Relaxed structures: In2AlP2As

In In2AlP2As, every In atom was replaced by Ga or Sb. Each began in the structure of In2AlP2As, and the atoms and the lattice relaxed within its symmetry.

In2AlP2As (P3m1), relaxed in optB88-vdW (SIESTA):
{"group": "P3m1", "cell": {"a": 4.176, "c": 10.288}, "sites": [["Al", "1b", "1/3", "2/3", 0.6603], ["As", "1b", "1/3", "2/3", 0.9018], ["In", "1a", 0, 0, 0.0011], ["In", "1c", "2/3", "1/3", 0.3404], ["P", "1a", 0, 0, 0.2523], ["P", "1c", "2/3", "1/3", 0.5941]]}

Ga2AlP2As (P3m1), relaxed in optB88-vdW (SIESTA):
{"group": "P3m1", "cell": {"a": 3.977, "c": 9.746}, "sites": [["Al", "1b", "1/3", "2/3", 0.6596], ["As", "1b", "1/3", "2/3", 0.9154], ["Ga", "1a", 0, 0, 0.0067], ["Ga", "1c", "2/3", "1/3", 0.3336], ["P", "1a", 0, 0, 0.2531], ["P", "1c", "2/3", "1/3", 0.5816]]}

Sb2AlP2As (P3m1), unstable to distortion according to a learned potential, relaxed in PBE (VASP):
{"group": "P3m1", "cell": {"a": 3.875, "c": 14.427}, "sites": [["Al", "1b", "1/3", "2/3", 0.677], ["As", "1b", "1/3", "2/3", 0.8623], ["P", "1a", 0, 0, 0.2541], ["P", "1c", "2/3", "1/3", 0.6394], ["Sb", "1a", 0, 0, 0.9662], ["Sb", "1c", "2/3", "1/3", 0.351]]}

Sb2AlP2As (P3m1), unstable to distortion according to a learned potential, relaxed in PBEsol (our DFT code) (doubtful: it relaxed to a cell whose proportions differ from the given one's by over 8%):
{"group": "P3m1", "cell": {"a": 3.84, "c": 12.99}, "sites": [["Al", "1b", "1/3", "2/3", 0.6697], ["As", "1b", "1/3", "2/3", 0.8685], ["P", "1a", 0, 0, 0.25], ["P", "1c", "2/3", "1/3", 0.622], ["Sb", "1a", 0, 0, 0.9827], ["Sb", "1c", "2/3", "1/3", 0.3571]]}

Sb2AlP2As (P3m1), unstable to distortion according to a learned potential, relaxed in optB88-vdW (SIESTA) (doubtful: it relaxed to a cell whose proportions differ from the given one's by over 8%):
{"group": "P3m1", "cell": {"a": 3.928, "c": 13.496}, "sites": [["Al", "1b", "1/3", "2/3", 0.67], ["As", "1b", "1/3", "2/3", 0.8677], ["P", "1a", 0, 0, 0.2494], ["P", "1c", "2/3", "1/3", 0.6276], ["Sb", "1a", 0, 0, 0.98], ["Sb", "1c", "2/3", "1/3", 0.3554]]}

Ga2AlP2As (P3m1), held on the lattice of In2AlP2As, relaxed in PBE (VASP):
{"group": "P3m1", "cell": {"a": 4.151, "c": 10.221}, "sites": [["Al", "1b", "1/3", "2/3", 0.6596], ["As", "1b", "1/3", "2/3", 0.9162], ["Ga", "1a", 0, 0, 0.0066], ["Ga", "1c", "2/3", "1/3", 0.3338], ["P", "1a", 0, 0, 0.2525], ["P", "1c", "2/3", "1/3", 0.5813]]}

Ga2AlP2As (P3m1), held on the lattice of In2AlP2As, relaxed in PBEsol (our DFT code):
{"group": "P3m1", "cell": {"a": 4.102, "c": 10.09}, "sites": [["Al", "1b", "1/3", "2/3", 0.6599], ["As", "1b", "1/3", "2/3", 0.9172], ["Ga", "1a", 0, 0, 0.007], ["Ga", "1c", "2/3", "1/3", 0.3332], ["P", "1a", 0, 0, 0.2524], ["P", "1c", "2/3", "1/3", 0.5802]]}

Ga2AlP2As (P3m1), held on the lattice of In2AlP2As, relaxed in optB88-vdW (SIESTA):
{"group": "P3m1", "cell": {"a": 4.176, "c": 10.288}, "sites": [["Al", "1b", "1/3", "2/3", 0.6599], ["As", "1b", "1/3", "2/3", 0.9159], ["Ga", "1a", 0, 0, 0.0063], ["Ga", "1c", "2/3", "1/3", 0.3338], ["P", "1a", 0, 0, 0.2524], ["P", "1c", "2/3", "1/3", 0.5817]]}
